Relaxed structures: BN

In BN, every N atom was replaced by P or As. Each began in the structure of BN, and the atoms and the lattice relaxed within its symmetry.

BAs (P63/mmc), relaxed in rev-vdW-DF2 (Quantum ESPRESSO) (doubtful):
{"group": "P6_3/mmc", "cell": {"a": 3.392, "c": 7.398}, "sites": [["As", "2d", "1/3", "2/3", 0.75], ["B", "2b", 0, 0, 0.25]]}
